Relaxed structures: Mg3Ni5O8

In Mg3Ni5O8, one Ni atom in 10 (site 1 of 3) was replaced by Al, Cr or Cu. All runs used one cell of 32 atoms, in which the atoms and the lattice relaxed.

Mg3Ni5O8 (R-3m), spin-polarized, not the ground state, relaxed in r2SCAN:
{"group": "R-3m", "cell": {"a": 5.937, "c": 14.423}, "sites": [["Mg", "9d", 0, 0.5, 0.5], ["Ni", "3a", 0, 0, 0], ["Ni", "3b", 0, 0, 0.5], ["Ni", "9e", 0, 0.5, 0], ["O", "6c", 0, 0, 0.2489], ["O", "18h", 0.0006, 0.5003, 0.7503]]}

Mg3Ni5O8 (R-3m), spin-polarized, not the ground state, relaxed in PBEsol (doubtful):
{"group": "R-3m", "cell": {"a": 5.912, "c": 14.27}, "sites": [["Mg", "9d", 0, 0.5, 0.5], ["Ni", "3a", 0, 0, 0], ["Ni", "3b", 0, 0, 0.5], ["Ni", "9e", 0, 0.5, 0], ["O", "6c", 0, 0, 0.2495], ["O", "18h", 0.0007, 0.5004, 0.2503]]}

Mg3Ni5O8 (R-3m), spin-polarized, not the ground state, relaxed in HSE06:
{"group": "R-3m", "cell": {"a": 5.936, "c": 14.448}, "sites": [["Mg", "9d", 0, 0.5, 0.5], ["Ni", "3a", 0, 0, 0], ["Ni", "3b", 0, 0, 0.5], ["Ni", "9e", 0, 0.5, 0], ["O", "6c", 0, 0, 0.249], ["O", "18h", 0.0007, 0.5003, 0.7503]]}

Al substituting for Ni (site 1 of 3) in Mg3Ni5O8 (R-3m), 1 in 10, spin-polarized, not the ground state, relaxed in r2SCAN:
{"group": "R-3m", "cell": {"a": 5.931, "c": 28.779}, "sites": [["Al", "3a", 0, 0, 0], ["Mg", "18h", 0.0018, 0.5009, 0.249], ["Ni", "3b", 0, 0, 0.5], ["Ni", "6c", 0, 0, 0.251], ["Ni", "9d", 0, 0.5, 0.5], ["Ni", "9e", 0, 0.5, 0], ["O", "6c", 0, 0, 0.1246], ["O", "6c", 0, 0, 0.3751], ["O", "18h", 0.0024, 0.5012, 0.8762], ["O", "18h", 0.0257, 0.5128, 0.6278]]}

Al substituting for Ni (site 1 of 3) in Mg3Ni5O8 (R-3m), 1 in 10, spin-polarized, not the ground state, relaxed in PBEsol (doubtful: the cells may be in different spin or electronic states, so their differences needn't come from the stated change):
{"group": "R-3m", "cell": {"a": 5.924, "c": 28.595}, "sites": [["Al", "3a", 0, 0, 0], ["Mg", "18h", 0.002, 0.501, 0.2487], ["Ni", "3b", 0, 0, 0.5], ["Ni", "6c", 0, 0, 0.2512], ["Ni", "9d", 0, 0.5, 0.5], ["Ni", "9e", 0, 0.5, 0], ["O", "6c", 0, 0, 0.1249], ["O", "6c", 0, 0, 0.3748], ["O", "18h", 0.005, 0.5025, 0.8759], ["O", "18h", 0.0247, 0.5123, 0.6278]]}

Cr substituting for Ni (site 1 of 3) in Mg3Ni5O8 (R-3m), 1 in 10, spin-polarized, not the ground state, relaxed in r2SCAN:
{"group": "R-3m", "cell": {"a": 5.939, "c": 28.913}, "sites": [["Cr", "3a", 0, 0, 0], ["Mg", "18h", 0.0024, 0.5012, 0.2487], ["Ni", "3b", 0, 0, 0.5], ["Ni", "6c", 0, 0, 0.2503], ["Ni", "9d", 0, 0.5, 0.5], ["Ni", "9e", 0, 0.5, 0], ["O", "6c", 0, 0, 0.1245], ["O", "6c", 0, 0, 0.3753], ["O", "18h", 0.0016, 0.5008, 0.8758], ["O", "18h", 0.0143, 0.5071, 0.626]]}

Cr substituting for Ni (site 1 of 3) in Mg3Ni5O8 (R-3m), 1 in 10, spin-polarized, not the ground state, relaxed in PBEsol (doubtful: the cells may be in different spin or electronic states, so their differences needn't come from the stated change):
{"group": "R-3m", "cell": {"a": 5.926, "c": 28.72}, "sites": [["Cr", "3a", 0, 0, 0], ["Mg", "18h", 0.0022, 0.5011, 0.2485], ["Ni", "3b", 0, 0, 0.5], ["Ni", "6c", 0, 0, 0.2503], ["Ni", "9d", 0, 0.5, 0.5], ["Ni", "9e", 0, 0.5, 0], ["O", "6c", 0, 0, 0.1248], ["O", "6c", 0, 0, 0.3749], ["O", "18h", 0.0039, 0.5019, 0.8755], ["O", "18h", 0.0123, 0.5061, 0.6262]]}

Cu substituting for Ni (site 1 of 3) in Mg3Ni5O8 (R-3m), 1 in 10, spin-polarized, not the ground state, relaxed in r2SCAN:
{"group": "R-3m", "cell": {"a": 5.931, "c": 28.853}, "sites": [["Cu", "3a", 0, 0, 0], ["Mg", "18h", 0.0001, 0.5, 0.75], ["Ni", "3b", 0, 0, 0.5], ["Ni", "6c", 0, 0, 0.25], ["Ni", "9d", 0, 0.5, 0.5], ["Ni", "9e", 0, 0.5, 0], ["O", "6c", 0, 0, 0.1244], ["O", "6c", 0, 0, 0.3755], ["O", "18h", 0.001, 0.5005, 0.125], ["O", "18h", 0.0052, 0.5026, 0.3758]]}

Cu substituting for Ni (site 1 of 3) in Mg3Ni5O8 (R-3m), 1 in 10, spin-polarized, not the ground state, relaxed in PBEsol (doubtful: the cells may be in different spin or electronic states, so their differences needn't come from the stated change):
{"group": "R-3m", "cell": {"a": 5.92, "c": 28.591}, "sites": [["Cu", "3a", 0, 0, 0], ["Mg", "18h", 0, 0.5, 0.75], ["Ni", "3b", 0, 0, 0.5], ["Ni", "6c", 0, 0, 0.2497], ["Ni", "9d", 0, 0.5, 0.5], ["Ni", "9e", 0, 0.5, 0], ["O", "6c", 0, 0, 0.1246], ["O", "6c", 0, 0, 0.3753], ["O", "18h", 0.0006, 0.5003, 0.1256], ["O", "18h", 0.0097, 0.5048, 0.3759]]}
